Relaxed structures: Be5O4S

In Be5O4S, one S atom in 4 was replaced by As or Se. All runs used one cell of 40 atoms, in which the atoms and the lattice relaxed.

Be5O4S (R3m), relaxed in PBEsol (Quantum ESPRESSO):
{"group": "R3m", "cell": {"a": 2.846, "c": 34.978}, "sites": [["Be", "3a", 0, 0, 0.2048], ["Be", "3a", 0, 0, 0.3891], ["Be", "3a", 0, 0, 0.5997], ["Be", "3a", 0, 0, 0.8101], ["Be", "3a", 0, 0, 0.9947], ["O", "3a", 0, 0, 0.1578], ["O", "3a", 0, 0, 0.3425], ["O", "3a", 0, 0, 0.5528], ["O", "3a", 0, 0, 0.9478], ["S", "3a", 0, 0, 0.7506]]}

As substituting for S in Be5O4S (R3m), 1 in 4, spin-polarized, relaxed in PBEsol (Quantum ESPRESSO):
{"group": "R3m", "cell": {"a": 5.655, "c": 35.54}, "sites": [["As", "3a", 0, 0, 0.2524], ["Be", "3a", 0, 0, 0.1], ["Be", "3a", 0, 0, 0.3127], ["Be", "3a", 0, 0, 0.4929], ["Be", "3a", 0, 0, 0.705], ["Be", "3a", 0, 0, 0.8887], ["Be", "9b", 0, 0.5, 0.494], ["Be", "9b", 0.0015, 0.5008, 0.7056], ["Be", "9b", 0.1671, 0.3343, 0.4328], ["Be", "9b", 0.1676, 0.3352, 0.6445], ["Be", "9b", 0.1737, 0.3475, 0.2197], ["O", "3a", 0, 0, 0.0539], ["O", "3a", 0, 0, 0.4469], ["O", "3a", 0, 0, 0.6583], ["O", "3a", 0, 0, 0.8426], ["O", "9b", 0.0012, 0.5006, 0.4477], ["O", "9b", 0.0037, 0.5019, 0.6595], ["O", "9b", 0.1672, 0.3344, 0.3865], ["O", "9b", 0.1684, 0.3368, 0.1742], ["S", "9b", 0.1667, 0.3335, 0.5843]]}

Se substituting for S in Be5O4S (R3m), 1 in 4, relaxed in PBEsol (Quantum ESPRESSO):
{"group": "R3m", "cell": {"a": 5.708, "c": 35.22}, "sites": [["Be", "3a", 0, 0, 0.1], ["Be", "3a", 0, 0, 0.314], ["Be", "3a", 0, 0, 0.4942], ["Be", "3a", 0, 0, 0.7046], ["Be", "3a", 0, 0, 0.8881], ["Be", "9b", 0.0006, 0.5003, 0.4943], ["Be", "9b", 0.0031, 0.5016, 0.7054], ["Be", "9b", 0.1668, 0.3336, 0.6433], ["Be", "9b", 0.1669, 0.3338, 0.4329], ["Be", "9b", 0.1674, 0.3347, 0.2213], ["O", "3a", 0, 0, 0.0536], ["O", "3a", 0, 0, 0.4476], ["O", "3a", 0, 0, 0.6576], ["O", "3a", 0, 0, 0.8418], ["O", "9b", 0.0003, 0.5001, 0.4477], ["O", "9b", 0.0009, 0.5004, 0.8418], ["O", "9b", 0.0039, 0.5019, 0.6589], ["O", "9b", 0.167, 0.3339, 0.3863], ["S", "9b", 0.0005, 0.5002, 0.2492], ["Se", "3a", 0, 0, 0.2549]]}
